Relaxed structures: Sc4FeCo

In Sc4FeCo, every Co atom was replaced by Pd, Ir or Pt. Each began in the structure of Sc4FeCo, and the atoms and the lattice relaxed within its symmetry.

Sc4FeCo (P4/mmm), spin-polarized, relaxed in BEEF-vdW (VASP):
{"group": "P4/mmm", "cell": {"a": 3.145, "c": 11.451}, "sites": [["Co", "1a", 0, 0, 0], ["Fe", "1d", 0.5, 0.5, 0.5], ["Sc", "2g", 0, 0, 0.3697], ["Sc", "2h", 0.5, 0.5, 0.1333]]}

Sc4FePd (P4/mmm), relaxed in BEEF-vdW (VASP):
{"group": "P4/mmm", "cell": {"a": 3.207, "c": 11.546}, "sites": [["Fe", "1d", 0.5, 0.5, 0.5], ["Pd", "1a", 0, 0, 0], ["Sc", "2g", 0, 0, 0.372], ["Sc", "2h", 0.5, 0.5, 0.1476]]}

Sc4FeIr (P4/mmm), relaxed in BEEF-vdW (VASP):
{"group": "P4/mmm", "cell": {"a": 3.138, "c": 11.948}, "sites": [["Fe", "1d", 0.5, 0.5, 0.5], ["Ir", "1a", 0, 0, 0], ["Sc", "2g", 0, 0, 0.3748], ["Sc", "2h", 0.5, 0.5, 0.14]]}

Sc4FePt (P4/mmm), relaxed in BEEF-vdW (VASP):
{"group": "P4/mmm", "cell": {"a": 3.222, "c": 11.474}, "sites": [["Fe", "1d", 0.5, 0.5, 0.5], ["Pt", "1a", 0, 0, 0], ["Sc", "2g", 0, 0, 0.3716], ["Sc", "2h", 0.5, 0.5, 0.1448]]}

Sc4FePd (P4/mmm), held on the lattice of Sc4FeCo, relaxed in PBEsol (VASP):
{"group": "P4/mmm", "cell": {"a": 3.084, "c": 11.46}, "sites": [["Fe", "1d", 0.5, 0.5, 0.5], ["Pd", "1a", 0, 0, 0], ["Sc", "2g", 0, 0, 0.3727], ["Sc", "2h", 0.5, 0.5, 0.1479]]}

Sc4FePd (P4/mmm), held on the lattice of Sc4FeCo, relaxed in BEEF-vdW (VASP):
{"group": "P4/mmm", "cell": {"a": 3.144, "c": 11.452}, "sites": [["Fe", "1d", 0.5, 0.5, 0.5], ["Pd", "1a", 0, 0, 0], ["Sc", "2g", 0, 0, 0.3714], ["Sc", "2h", 0.5, 0.5, 0.1499]]}
